Relaxed structures: MgLaNi2P2

Biaxial strain was applied to MgLaNi2P2 in the (11-20) plane. Positive strain is tensile. Indices refer to the conventional cell of the ordered crystal (P-3m1). The atoms and the rest of the lattice relaxed, so that the only stress is the imposed one.

MgLaNi2P2 (P-3m1), relaxed in MS0 (VASP):
{"group": "P-3m1", "cell": {"a": 3.994, "c": 6.858}, "sites": [["La", "1a", 0, 0, 0], ["Mg", "1b", 0, 0, 0.5], ["Ni", "2d", "1/3", "2/3", 0.3342], ["P", "2d", "1/3", "2/3", 0.7119]]}

MgLaNi2P2 (P-3m1), -0.5% biaxial strain in the (11-20) plane, relaxed in r2SCAN (our DFT code):
{"group": "C2/m", "cell": {"a": 6.847, "b": 3.987, "c": 6.992, "beta": 90.0}, "sites": [["La", "2a", 0, 0, 0], ["Mg", "2c", 0, 0, 0.5], ["Ni", "4i", 0.1666, 0.5, 0.6722], ["P", "4i", 0.167, 0.5, 0.2863]]}

MgLaNi2P2 (P-3m1), -0.5% biaxial strain in the (11-20) plane, relaxed in PBEsol (our DFT code):
{"group": "C2/m", "cell": {"a": 6.827, "b": 3.975, "c": 6.845, "beta": 90.0}, "sites": [["La", "2a", 0, 0, 0], ["Mg", "2c", 0, 0, 0.5], ["Ni", "4i", 0.1666, 0.5, 0.6703], ["P", "4i", 0.167, 0.5, 0.2855]]}

MgLaNi2P2 (P-3m1), -0.5% biaxial strain in the (11-20) plane, relaxed in LDA (VASP):
{"group": "C2/m", "cell": {"a": 6.78, "b": 3.949, "c": 6.787, "beta": 90.0}, "sites": [["La", "2a", 0, 0, 0], ["Mg", "2c", 0, 0, 0.5], ["Ni", "4i", 0.1666, 0.5, 0.6681], ["P", "4i", 0.1669, 0.5, 0.2863]]}

MgLaNi2P2 (P-3m1), -0.5% biaxial strain in the (11-20) plane, relaxed in MS0 (VASP):
{"group": "C2/m", "cell": {"a": 6.884, "b": 4.008, "c": 6.822, "beta": 90.0}, "sites": [["La", "2a", 0, 0, 0], ["Mg", "2c", 0, 0, 0.5], ["Ni", "4i", 0.167, 0.5, 0.6658], ["P", "4i", 0.1668, 0.5, 0.2881]]}

MgLaNi2P2 (P-3m1), -0.5% biaxial strain in the (11-20) plane, relaxed in HSE06 (our DFT code):
{"group": "C2/m", "cell": {"a": 6.898, "b": 4.016, "c": 6.809, "beta": 90.0}, "sites": [["La", "2a", 0, 0, 0], ["Mg", "2c", 0, 0, 0.5], ["Ni", "4i", 0.1664, 0.5, 0.6652], ["P", "4i", 0.1669, 0.5, 0.288]]}

MgLaNi2P2 (P-3m1), -1% biaxial strain in the (11-20) plane, relaxed in r2SCAN (our DFT code):
{"group": "C2/m", "cell": {"a": 6.812, "b": 4.001, "c": 6.957, "beta": 90.0}, "sites": [["La", "2a", 0, 0, 0], ["Mg", "2c", 0, 0, 0.5], ["Ni", "4i", 0.1665, 0.5, 0.6711], ["P", "4i", 0.1673, 0.5, 0.2867]]}

MgLaNi2P2 (P-3m1), -1% biaxial strain in the (11-20) plane, relaxed in PBEsol (our DFT code):
{"group": "C2/m", "cell": {"a": 6.792, "b": 3.989, "c": 6.81, "beta": 90.0}, "sites": [["La", "2a", 0, 0, 0], ["Mg", "2c", 0, 0, 0.5], ["Ni", "4i", 0.1665, 0.5, 0.6695], ["P", "4i", 0.1672, 0.5, 0.2856]]}

MgLaNi2P2 (P-3m1), -1% biaxial strain in the (11-20) plane, relaxed in LDA (VASP):
{"group": "C2/m", "cell": {"a": 6.746, "b": 3.963, "c": 6.753, "beta": 90.0}, "sites": [["La", "2a", 0, 0, 0], ["Mg", "2c", 0, 0, 0.5], ["Ni", "4i", 0.1665, 0.5, 0.6675], ["P", "4i", 0.1672, 0.5, 0.2864]]}

MgLaNi2P2 (P-3m1), -1% biaxial strain in the (11-20) plane, relaxed in MS0 (VASP):
{"group": "C2/m", "cell": {"a": 6.849, "b": 4.021, "c": 6.788, "beta": 90.0}, "sites": [["La", "2a", 0, 0, 0], ["Mg", "2c", 0, 0, 0.5], ["Ni", "4i", 0.1671, 0.5, 0.6657], ["P", "4i", 0.167, 0.5, 0.2882]]}

MgLaNi2P2 (P-3m1), -1% biaxial strain in the (11-20) plane, relaxed in HSE06 (our DFT code):
{"group": "C2/m", "cell": {"a": 6.864, "b": 4.029, "c": 6.774, "beta": 90.0}, "sites": [["La", "2a", 0, 0, 0], ["Mg", "2c", 0, 0, 0.5], ["Ni", "4i", 0.1662, 0.5, 0.6649], ["P", "4i", 0.1672, 0.5, 0.288]]}

MgLaNi2P2 (P-3m1), -1.5% biaxial strain in the (11-20) plane, relaxed in r2SCAN (our DFT code):
{"group": "C2/m", "cell": {"a": 6.778, "b": 4.015, "c": 6.922, "beta": 90.0}, "sites": [["La", "2a", 0, 0, 0], ["Mg", "2c", 0, 0, 0.5], ["Ni", "4i", 0.1664, 0.5, 0.67], ["P", "4i", 0.1676, 0.5, 0.287]]}

MgLaNi2P2 (P-3m1), -1.5% biaxial strain in the (11-20) plane, relaxed in PBEsol (our DFT code):
{"group": "C2/m", "cell": {"a": 6.758, "b": 4.003, "c": 6.776, "beta": 90.0}, "sites": [["La", "2a", 0, 0, 0], ["Mg", "2c", 0, 0, 0.5], ["Ni", "4i", 0.1664, 0.5, 0.6688], ["P", "4i", 0.1675, 0.5, 0.2858]]}

MgLaNi2P2 (P-3m1), -1.5% biaxial strain in the (11-20) plane, relaxed in LDA (VASP):
{"group": "C2/m", "cell": {"a": 6.712, "b": 3.976, "c": 6.719, "beta": 90.0}, "sites": [["La", "2a", 0, 0, 0], ["Mg", "2c", 0, 0, 0.5], ["Ni", "4i", 0.1665, 0.5, 0.667], ["P", "4i", 0.1674, 0.5, 0.2864]]}

MgLaNi2P2 (P-3m1), -1.5% biaxial strain in the (11-20) plane, relaxed in MS0 (VASP):
{"group": "C2/m", "cell": {"a": 6.815, "b": 4.034, "c": 6.753, "beta": 90.0}, "sites": [["La", "2a", 0, 0, 0], ["Mg", "2c", 0, 0, 0.5], ["Ni", "4i", 0.1672, 0.5, 0.6659], ["P", "4i", 0.1672, 0.5, 0.2882]]}

MgLaNi2P2 (P-3m1), -1.5% biaxial strain in the (11-20) plane, relaxed in HSE06 (our DFT code):
{"group": "C2/m", "cell": {"a": 6.829, "b": 4.042, "c": 6.74, "beta": 90.0}, "sites": [["La", "2a", 0, 0, 0], ["Mg", "2c", 0, 0, 0.5], ["Ni", "4i", 0.166, 0.5, 0.6647], ["P", "4i", 0.1674, 0.5, 0.288]]}

MgLaNi2P2 (P-3m1), -1.5% biaxial strain in the (11-20) plane, other dimensions held, relaxed in r2SCAN (our DFT code):
{"group": "C2/m", "cell": {"a": 6.778, "b": 3.973, "c": 6.922, "beta": 90.0}, "sites": [["La", "2a", 0, 0, 0], ["Mg", "2c", 0, 0, 0.5], ["Ni", "4i", 0.1666, 0.5, 0.6706], ["P", "4i", 0.1672, 0.5, 0.2867]]}

MgLaNi2P2 (P-3m1), -1.5% biaxial strain in the (11-20) plane, other dimensions held, relaxed in PBEsol (our DFT code):
{"group": "C2/m", "cell": {"a": 6.758, "b": 3.961, "c": 6.776, "beta": 90.0}, "sites": [["La", "2a", 0, 0, 0], ["Mg", "2c", 0, 0, 0.5], ["Ni", "4i", 0.1666, 0.5, 0.6694], ["P", "4i", 0.1672, 0.5, 0.2855]]}

MgLaNi2P2 (P-3m1), -1.5% biaxial strain in the (11-20) plane, other dimensions held, relaxed in LDA (VASP):
{"group": "C2/m", "cell": {"a": 6.712, "b": 3.934, "c": 6.719, "beta": 90.0}, "sites": [["La", "2a", 0, 0, 0], ["Mg", "2c", 0, 0, 0.5], ["Ni", "4i", 0.1666, 0.5, 0.6676], ["P", "4i", 0.1671, 0.5, 0.2861]]}

MgLaNi2P2 (P-3m1), -1.5% biaxial strain in the (11-20) plane, other dimensions held, relaxed in MS0 (VASP):
{"group": "C2/m", "cell": {"a": 6.815, "b": 3.994, "c": 6.753, "beta": 90.0}, "sites": [["La", "2a", 0, 0, 0], ["Mg", "2c", 0, 0, 0.5], ["Ni", "4i", 0.1669, 0.5, 0.666], ["P", "4i", 0.167, 0.5, 0.2879]]}

MgLaNi2P2 (P-3m1), -1.5% biaxial strain in the (11-20) plane, other dimensions held, relaxed in HSE06 (our DFT code):
{"group": "C2/m", "cell": {"a": 6.829, "b": 4.003, "c": 6.74, "beta": 90.0}, "sites": [["La", "2a", 0, 0, 0], ["Mg", "2c", 0, 0, 0.5], ["Ni", "4i", 0.1663, 0.5, 0.6651], ["P", "4i", 0.1671, 0.5, 0.2878]]}
